Crystal record: CsLi3Fe4F12 (Pm)

The starting structure is that of KNa3Mg4F12 (Pm), with Mg replaced by Fe, Na replaced by Li, and K replaced by Cs.

VASP relaxed the atoms and the lattice in PBE+U, with PBE PAW potentials (Li_sv, F, Fe_pv, Cs_sv), a 520 eV cutoff, Gaussian smearing of 0.05 eV, U = 5.3 eV on Fe d and 4×3×4 k-points along the computed cell's own vectors. r2SCAN was run once at that geometry, with no U, from the same starting spins. The spins are collinear and spin–orbit coupling is left out, so no moment has an orbital part. An atom's moment is the part within a sphere round it, so the atoms' moments needn't add up to the cell's. In a test, such moments on V to Ni lay typically 0.2 to 0.4 μB from measured ordered moments. In a test, a search of spin orders like the one below ended with antiparallel spins for three in four known antiferromagnets, and with parallel ones for seven in eight ferromagnets.

Computing times, on virtual CPUs of a shared Intel Xeon server
Method | k-points | Work | Runs | Total CPU time
PBE+U (VASP) | 4×3×4 | 1 cell of 20 atoms, relaxed | 8 | 10 h
r2SCAN (VASP) | 4×3×4 | 1 cell of 20 atoms, fixed geometry | 1 | 8.3 h
A total includes any relaxation, mostly from another method's geometry, and further runs for band edges, spin states, other properties or references, whose cells and meshes can differ.

The PBE+U formation energy is against the pure elements, each relaxed by the same method but with no U on Fe. It includes the fitted corrections of Wang et al. (2021) that the Materials Project uses: −0.462 eV for each F and −2.256 eV for each Fe. In a test on known compounds, such values lay typically 0.05 eV per atom from measured enthalpies, and over 0.18 in one case of ten. It doesn't show whether the crystal is stable against other compounds.

Property | Method and value
Net spin moment of the 20-atom cell | PBE+U gives 0.00 μB, r2SCAN gives 0.00 μB
Formation energy | PBE+U gives −2.731 eV/atom
Volume | PBE+U gives 12.76 Å³ per atom

In PBE+U the state given has antiparallel spins that cancel, and a gap at the computed k-points. Its spins started with sizes of 5 μB on Fe. The crystal was first relaxed from a start with parallel spins, and two other patterns of signs were then tried at that geometry. The lower lay 12 meV per atom of Fe below the first state, so it was relaxed in its turn and is the one given. The first had parallel spins, with a net moment of 16.00 μB for this cell. An order that wasn't tried may lie lower. The relaxation kept the symmetry of the atoms and their starting spins. Any distortions of under 0.02 Å were then averaged out.

The crystal is monoclinic (Pm). Its 20-atom cell in POSCAR format:
CsLi3Fe4F12
1.0
5.5894 0 -0.0226
0 8.1742 0
-0.0434 0 5.5866
Li F Fe Cs
3 12 4 1
Direct
0.988 0.5 0.9931
0.4359 0 0.4248
0.0163 0 0.0142
0.1563 0.3198 0.1821
0.3269 0.8001 0.6833
0.8368 0.823 0.8195
0.6703 0.1976 0.3125
0.8368 0.177 0.8195
0.6703 0.8024 0.3125
0.1563 0.6802 0.1821
0.3269 0.1999 0.6833
0.6308 0.5 0.0042
0.0039 0.5 0.6385
0.3747 0 0.0598
0.0619 0 0.3795
0.9984 0.2375 0.5017
0.5042 0.7639 0.9939
0.9984 0.7625 0.5017
0.5042 0.2361 0.9939
0.5027 0.5 0.5

Spin moments in μB, in the same order of atoms:
PBE+U: 0.00 0.00 0.00 0.01 0.01 −0.01 −0.01 0.01 0.01 −0.01 −0.01 0.00 0.00 0.00 0.00 3.78 3.77 −3.78 −3.77 0.00
r2SCAN: 0.00 0.00 0.00 0.02 0.02 −0.02 −0.02 0.02 0.02 −0.02 −0.02 0.00 0.00 0.00 0.00 3.69 3.68 −3.69 −3.68 0.00